Relaxed structures: BaLaAu2Zn2

The amount of Ga in BaLaAu2Zn2 was varied, by putting it in place of one Zn atom in cells of 24 and 12 atoms. In each cell the atoms and the lattice relaxed.

BaLaAu2Zn2 (P-3m1), relaxed in PBEsol:
{"group": "P-3m1", "cell": {"a": 4.603, "c": 8.048}, "sites": [["Au", "2d", "1/3", "2/3", 0.2849], ["Ba", "1a", 0, 0, 0], ["La", "1b", 0, 0, 0.5], ["Zn", "2d", "1/3", "2/3", 0.7187]]}

BaLaAu2Zn2 (P-3m1), relaxed in HSE06:
{"group": "P-3m1", "cell": {"a": 4.689, "c": 8.238}, "sites": [["Au", "2d", "1/3", "2/3", 0.2864], ["Ba", "1a", 0, 0, 0], ["La", "1b", 0, 0, 0.5], ["Zn", "2d", "1/3", "2/3", 0.7176]]}

Ga substituting for Zn in BaLaAu2Zn2 (P-3m1), 12.5% Ga, relaxed in r2SCAN (doubtful: differences from other cells or methods may come from unequal k-meshes, smearings or other settings):
{"group": "P3m1", "cell": {"a": 9.246, "c": 8.355}, "sites": [["Au", "1a", 0, 0, 0.7165], ["Au", "1b", "1/3", "2/3", 0.2861], ["Au", "3d", 0.0013, 0.5007, 0.7175], ["Au", "3d", 0.3337, 0.1669, 0.2825], ["Ba", "1c", "2/3", "1/3", 0.9974], ["Ba", "3d", 0.1673, 0.3346, 0.9999], ["Ga", "1b", "1/3", "2/3", 0.7183], ["La", "1c", "2/3", "1/3", 0.5026], ["La", "3d", 0.1663, 0.3326, 0.5002], ["Zn", "1a", 0, 0, 0.2762], ["Zn", "3d", 0.3355, 0.1677, 0.7219], ["Zn", "3d", 0.5003, 0.0006, 0.2791]]}

Ga substituting for Zn in BaLaAu2Zn2 (P-3m1), 12.5% Ga, relaxed in PBEsol:
{"group": "P3m1", "cell": {"a": 9.214, "c": 8.058}, "sites": [["Au", "1a", 0, 0, 0.2944], ["Au", "1c", "2/3", "1/3", 0.7201], ["Au", "3d", 0.0005, 0.5003, 0.2827], ["Au", "3d", 0.1657, 0.3315, 0.7135], ["Ba", "1b", "1/3", "2/3", 0.9992], ["Ba", "3d", 0.3294, 0.1647, 0.9996], ["Ga", "1a", 0, 0, 0.7083], ["La", "1b", "1/3", "2/3", 0.5025], ["La", "3d", 0.3384, 0.1692, 0.4996], ["Zn", "1c", "2/3", "1/3", 0.2721], ["Zn", "3d", 0.0028, 0.5014, 0.7211], ["Zn", "3d", 0.1665, 0.3331, 0.2846]]}

Ga substituting for Zn in BaLaAu2Zn2 (P-3m1), 12.5% Ga, relaxed in HSE06:
{"group": "P3m1", "cell": {"a": 9.388, "c": 8.226}, "sites": [["Au", "1a", 0, 0, 0.2828], ["Au", "1b", "1/3", "2/3", 0.7048], ["Au", "3d", 0.0038, 0.5019, 0.2881], ["Au", "3d", 0.3338, 0.1669, 0.7148], ["Ba", "1c", "2/3", "1/3", 0.0017], ["Ba", "3d", 0.1687, 0.3374, 0.0014], ["Ga", "1b", "1/3", "2/3", 0.2934], ["La", "1c", "2/3", "1/3", 0.496], ["La", "3d", 0.1649, 0.3299, 0.4993], ["Zn", "1a", 0, 0, 0.7247], ["Zn", "3d", 0.3372, 0.1686, 0.2806], ["Zn", "3d", 0.5, 0.0001, 0.7146]]}

Ga substituting for Zn in BaLaAu2Zn2 (P-3m1), 25% Ga, relaxed in r2SCAN:
12
Lattice="4.6361 0 0 -2.318 4.0149 0 0 0 16.6118" pbc="T T T"
Zn 2.318 1.338 2.298
Au 0 2.677 2.347
La 0 0 4.172
Ga 0 2.677 5.947
Au 2.318 1.338 5.975
Ba 0 0 8.291
Zn 2.318 1.338 10.642
Au 0 2.677 10.696
La 0 0 12.473
Au 2.318 1.338 14.246
Zn 0 2.677 14.292
Ba 0 0 16.598

Ga substituting for Zn in BaLaAu2Zn2 (P-3m1), 25% Ga, relaxed in PBEsol:
12
Lattice="4.6358 0 0 -2.3179 4.0147 0 0 0 15.8562" pbc="T T T"
Ba 0 0 0.007
Zn 2.318 1.338 2.264
Au 0 2.676 2.292
La 0 0 3.988
Ga 0 2.676 5.635
Au 2.318 1.338 5.664
Ba 0 0 7.895
Zn 2.318 1.338 10.174
Au 0 2.676 10.207
La 0 0 11.892
Au 2.318 1.338 13.58
Zn 0 2.676 13.612

Ga substituting for Zn in BaLaAu2Zn2 (P-3m1), 25% Ga, relaxed in HSE06:
12
Lattice="4.7149 0 0 -2.3574 4.0832 0 0 0 16.2438" pbc="T T T"
Ba 0 0 0.015
Zn 2.357 1.361 2.344
Au 0 2.722 2.373
La 0 0 4.118
Ga 0 2.722 5.745
Au 2.357 1.361 5.788
Ba 0 0 8.052
Zn 2.357 1.361 10.415
Au 0 2.722 10.461
La 0 0 12.182
Au 2.357 1.361 13.904
Zn 0 2.722 13.943
